Relaxed structures: In3GaP4

In In3GaP4, one In atom in 12 (site 1 of 3) was replaced by Cd or Pb. All runs used one cell of 32 atoms, in which the atoms and the lattice relaxed.

Cd substituting for In (site 1 of 3) in In3GaP4 (R3m), 1 in 12, relaxed in r2SCAN (VASP):
{"group": "R3m", "cell": {"a": 8.166, "c": 40.384}, "sites": [["Cd", "3a", 0, 0, 0.0013], ["Ga", "3a", 0, 0, 0.5003], ["Ga", "9b", 0.1667, 0.3333, 0.8337], ["In", "3a", 0, 0, 0.2479], ["In", "3a", 0, 0, 0.7523], ["In", "9b", 0.0012, 0.5006, 0.2482], ["In", "9b", 0.0019, 0.501, 0.7527], ["In", "9b", 0.1681, 0.3361, 0.3332], ["P", "3a", 0, 0, 0.0637], ["P", "3a", 0, 0, 0.311], ["P", "3a", 0, 0, 0.5585], ["P", "3a", 0, 0, 0.8158], ["P", "9b", 0.0005, 0.5003, 0.5588], ["P", "9b", 0.0008, 0.5004, 0.063], ["P", "9b", 0.167, 0.3341, 0.1494], ["P", "9b", 0.1675, 0.3351, 0.644]]}

Cd substituting for In (site 1 of 3) in In3GaP4 (R3m), 1 in 12, relaxed in PBEsol (VASP):
{"group": "R3m", "cell": {"a": 8.131, "c": 40.207}, "sites": [["Cd", "3a", 0, 0, 0.0013], ["Ga", "3a", 0, 0, 0.5002], ["Ga", "9b", 0, 0.5, 0.5002], ["In", "3a", 0, 0, 0.2479], ["In", "3a", 0, 0, 0.7523], ["In", "9b", 0.0013, 0.5006, 0.2483], ["In", "9b", 0.0021, 0.501, 0.7527], ["In", "9b", 0.1683, 0.3365, 0.3331], ["P", "3a", 0, 0, 0.0635], ["P", "3a", 0, 0, 0.311], ["P", "3a", 0, 0, 0.5585], ["P", "3a", 0, 0, 0.8158], ["P", "9b", 0.0006, 0.5003, 0.5588], ["P", "9b", 0.0009, 0.5004, 0.063], ["P", "9b", 0.167, 0.334, 0.1495], ["P", "9b", 0.1683, 0.3366, 0.6442]]}

Pb substituting for In (site 1 of 3) in In3GaP4 (R3m), 1 in 12, relaxed in r2SCAN (VASP):
{"group": "R3m", "cell": {"a": 8.235, "c": 40.43}, "sites": [["Ga", "3a", 0, 0, 0.5001], ["Ga", "9b", 0.0001, 0.5, 0.5001], ["In", "3a", 0, 0, 0.2472], ["In", "3a", 0, 0, 0.7525], ["In", "9b", 0.0034, 0.5017, 0.2466], ["In", "9b", 0.1673, 0.3347, 0.0867], ["In", "9b", 0.1676, 0.3352, 0.3329], ["P", "3a", 0, 0, 0.1837], ["P", "3a", 0, 0, 0.4419], ["P", "3a", 0, 0, 0.6891], ["P", "3a", 0, 0, 0.933], ["P", "9b", 0.0001, 0.5001, 0.9364], ["P", "9b", 0.0004, 0.5002, 0.4413], ["P", "9b", 0.0011, 0.5005, 0.1834], ["P", "9b", 0.1732, 0.3464, 0.0236], ["Pb", "3a", 0, 0, 0.9996]]}

Pb substituting for In (site 1 of 3) in In3GaP4 (R3m), 1 in 12, relaxed in PBEsol (VASP):
{"group": "R3m", "cell": {"a": 8.201, "c": 40.25}, "sites": [["Ga", "3a", 0, 0, 0.5003], ["Ga", "9b", 0.0002, 0.5001, 0.5002], ["In", "3a", 0, 0, 0.2471], ["In", "3a", 0, 0, 0.7526], ["In", "9b", 0.003, 0.5015, 0.2466], ["In", "9b", 0.1674, 0.3347, 0.0867], ["In", "9b", 0.1678, 0.3355, 0.3327], ["P", "3a", 0, 0, 0.1836], ["P", "3a", 0, 0, 0.4419], ["P", "3a", 0, 0, 0.6891], ["P", "3a", 0, 0, 0.9334], ["P", "9b", 0.0002, 0.5001, 0.9363], ["P", "9b", 0.0004, 0.5002, 0.4413], ["P", "9b", 0.0009, 0.5004, 0.1834], ["P", "9b", 0.1734, 0.3468, 0.0235], ["Pb", "3a", 0, 0, 0.9998]]}
